Relaxed structures: Ta2CrRu

In Ta2CrRu, every Ta atom was replaced by Ti or Nb. Each began in the structure of Ta2CrRu, and the atoms and the lattice relaxed within its symmetry.

Ta2CrRu (Fm-3m), relaxed in r2SCAN (VASP):
{"group": "Fm-3m", "cell": {"a": 6.24}, "sites": [["Cr", "4a", 0, 0, 0], ["Ru", "4b", 0, 0, 0.5], ["Ta", "8c", 0.25, 0.25, 0.25]]}

Ta2CrRu (Fm-3m), relaxed in PBEsol (Quantum ESPRESSO):
{"group": "Fm-3m", "cell": {"a": 6.197}, "sites": [["Cr", "4a", 0, 0, 0], ["Ru", "4b", 0, 0, 0.5], ["Ta", "8c", 0.25, 0.25, 0.25]]}

Ta2CrRu (Fm-3m), relaxed in LDA (GPAW):
{"group": "Fm-3m", "cell": {"a": 6.15}, "sites": [["Cr", "4a", 0, 0, 0], ["Ru", "4b", 0, 0, 0.5], ["Ta", "8c", 0.25, 0.25, 0.25]]}

Ta2CrRu (Fm-3m), relaxed in TM (VASP):
{"group": "Fm-3m", "cell": {"a": 6.226}, "sites": [["Cr", "4a", 0, 0, 0], ["Ru", "4b", 0, 0, 0.5], ["Ta", "8c", 0.25, 0.25, 0.25]]}

Ta2CrRu (Fm-3m), relaxed in rSCAN (VASP):
{"group": "Fm-3m", "cell": {"a": 6.235}, "sites": [["Cr", "4a", 0, 0, 0], ["Ru", "4b", 0, 0, 0.5], ["Ta", "8c", 0.25, 0.25, 0.25]]}

Ti2CrRu (Fm-3m), spin-polarized, relaxed in PBEsol (Quantum ESPRESSO):
{"group": "Fm-3m", "cell": {"a": 6.061}, "sites": [["Cr", "4a", 0, 0, 0], ["Ru", "4b", 0, 0, 0.5], ["Ti", "8c", 0.25, 0.25, 0.25]]}

Ti2CrRu (Fm-3m), spin-polarized, relaxed in LDA (GPAW) (doubtful):
{"group": "Fm-3m", "cell": {"a": 5.978}, "sites": [["Cr", "4a", 0, 0, 0], ["Ru", "4b", 0, 0, 0.5], ["Ti", "8c", 0.25, 0.25, 0.25]]}

Ti2CrRu (Fm-3m), spin-polarized, relaxed in TM (VASP):
{"group": "Fm-3m", "cell": {"a": 6.111}, "sites": [["Cr", "4a", 0, 0, 0], ["Ru", "4b", 0, 0, 0.5], ["Ti", "8c", 0.25, 0.25, 0.25]]}

Ti2CrRu (Fm-3m), spin-polarized, relaxed in rSCAN (VASP):
{"group": "Fm-3m", "cell": {"a": 6.153}, "sites": [["Cr", "4a", 0, 0, 0], ["Ru", "4b", 0, 0, 0.5], ["Ti", "8c", 0.25, 0.25, 0.25]]}

Nb2CrRu (Fm-3m), relaxed in r2SCAN (VASP):
{"group": "Fm-3m", "cell": {"a": 6.247}, "sites": [["Cr", "4a", 0, 0, 0], ["Nb", "8c", 0.25, 0.25, 0.25], ["Ru", "4b", 0, 0, 0.5]]}

Nb2CrRu (Fm-3m), relaxed in PBEsol (Quantum ESPRESSO):
{"group": "Fm-3m", "cell": {"a": 6.2}, "sites": [["Cr", "4a", 0, 0, 0], ["Nb", "8c", 0.25, 0.25, 0.25], ["Ru", "4b", 0, 0, 0.5]]}

Nb2CrRu (Fm-3m), relaxed in LDA (GPAW):
{"group": "Fm-3m", "cell": {"a": 6.149}, "sites": [["Cr", "4a", 0, 0, 0], ["Nb", "8c", 0.25, 0.25, 0.25], ["Ru", "4b", 0, 0, 0.5]]}

Nb2CrRu (Fm-3m), relaxed in TM (VASP):
{"group": "Fm-3m", "cell": {"a": 6.231}, "sites": [["Cr", "4a", 0, 0, 0], ["Nb", "8c", 0.25, 0.25, 0.25], ["Ru", "4b", 0, 0, 0.5]]}

Nb2CrRu (Fm-3m), relaxed in rSCAN (VASP):
{"group": "Fm-3m", "cell": {"a": 6.262}, "sites": [["Cr", "4a", 0, 0, 0], ["Nb", "8c", 0.25, 0.25, 0.25], ["Ru", "4b", 0, 0, 0.5]]}
